Cu2CdPbS2Se2 (Fmm2)

This crystal was derived from Cu2CdGeS2Se2 (Fmm2) by replacing Ge by Pb.

r2SCAN: meta-GGA DFT (our DFT code), gave the structure
PBEsol: plane-wave DFT (our DFT code), relaxed for itself

Computing times, on virtual CPUs of a shared AMD EPYC server
Method | k-points | One run
r2SCAN (our DFT code) | 8×8×8 | 3.7 min on 1 CPU
PBEsol (our DFT code) | 8×8×8 | 2.6 min on 1 CPU
MS1 (VASP) | 8×8×8 | not given
LAK (VASP) | 8×8×8 | not given
One run is the wall time to compute the 8-atom cell from scratch, at fixed geometry with those k-points, plus any analysis of its bands, orbitals and charges, which differs between methods.

The formation energy's elemental references include the S8 molecule. For the thermal conductivity, force constants were fitted to randomly displaced supercells, with k-meshes of their own, for the phonons' Boltzmann equation with three-phonon, four-phonon and isotope scattering. The crystal is perfect, ordered and at its 0 K volume, and conduction and scattering by electrons are left out. With r2SCAN or PBEsol, half of about 90 measured crystals came within a fifth and nine in ten within a factor of 2, not counting the softest and most anharmonic, for which no value is given. Where a gap was too narrow for Born charges, long-range dipole forces are left out, which in tests changed a value by up to about 10%. A random alloy can conduct several times less than an ordered one, and tens of times less if its masses differ widely. A learned potential lacks long-range dipole forces, and is typically 10 to 25% from DFT.

Orthorhombic, Fmm2 (No. 42), with a = 8.129 Å, b = 8.174 Å, c = 11.407 Å
S 8c (0, 0.252, 0.4076)
Cu 8b (1/4, 1/4, 0.0016)
Pb 4a (0, 0, 0.2647)
Se 8d (0.258, 0, 0.1163)
Cd 4a (0, 0, 0.7720)

Formation energy (eV/atom): r2SCAN gives −0.414, PBEsol gives −0.297
Volume per atom (Å³): r2SCAN gives 23.69, PBEsol gives 23.09
Mean lattice thermal conductivity at 300 K (W/(m K)): r2SCAN gives 4.66, PBEsol gives 4.91
Bulk modulus (GPa): PBEsol gives 63

It has no band gap in r2SCAN, and the states at the Fermi level are mainly Se p, Cu d and S p.

At 0 K, r2SCAN finds no imaginary vibration at the zone centre.